Relaxed structures: Ni8Ge5Si3

Shear strain was applied to Ni8Ge5Si3 between [100] and [010]. The strain is the decrease of the right angle between them, in hundredths of a radian. Indices refer to the conventional cell of the ordered crystal (Pm). Only the atoms relaxed in the strained cells.

Ni8Ge5Si3 (Pm), +1.5% shear strain between [100] and [010], relaxed in PBE:
16
Lattice="5.3426 0.0395 0.0005 0.026 3.4186 0 -0.0014 0 11.5259" pbc="T T T"
Ge 1.655 0.013 0.489
Ni 0.045 1.711 1.138
Ni 2.667 1.729 1.848
Ge 4.331 0.035 2.445
Si 0.991 1.717 3.397
Ni 2.55 0.019 3.986
Ni 0.032 0.002 4.694
Ge 3.673 1.734 5.264
Si 1.691 0.014 6.269
Ni 0.073 1.709 6.848
Ni 2.75 1.729 7.525
Si 4.36 0.033 8.114
Ge 1.011 1.713 9.099
Ni 2.681 0.02 9.668
Ni 5.32 3.456 10.393
Ge 3.686 1.736 11.034

Ni8Ge5Si3 (Pm), +3% shear strain between [100] and [010], relaxed in PBE:
16
Lattice="5.3426 0.0791 0.0005 0.052 3.4186 0 -0.0014 0 11.5259" pbc="T T T"
Ge 1.656 0.027 0.488
Ni 0.057 1.713 1.138
Ni 2.68 1.748 1.848
Ge 4.332 0.07 2.446
Si 1.004 1.725 3.397
Ni 2.55 0.038 3.986
Ni 0.033 0.004 4.695
Ge 3.685 1.759 5.265
Si 1.692 0.027 6.268
Ni 0.085 1.708 6.847
Ni 2.763 1.748 7.525
Si 4.36 0.066 8.114
Ge 1.023 1.717 9.098
Ni 2.681 0.04 9.668
Ni 5.347 3.493 10.393
Ge 3.698 1.762 11.035

Ni8Ge5Si3 (Pm), +4.5% shear strain between [100] and [010], relaxed in PBE:
16
Lattice="5.3426 0.1186 0.0005 0.078 3.4186 0 -0.0014 -0.0001 11.5259" pbc="T T T"
Ge 1.657 0.04 0.486
Ni 0.07 1.716 1.137
Ni 2.692 1.767 1.848
Ge 4.334 0.106 2.448
Si 1.016 1.733 3.396
Ni 2.551 0.057 3.985
Ni 0.035 0.006 4.695
Ge 3.695 1.783 5.267
Si 1.693 0.041 6.267
Ni 0.098 1.708 6.846
Ni 2.774 1.767 7.526
Si 4.362 0.099 8.116
Ge 1.034 1.721 9.097
Ni 2.683 0.06 9.668
Ni 5.373 3.531 10.393
Ge 3.71 1.788 11.037
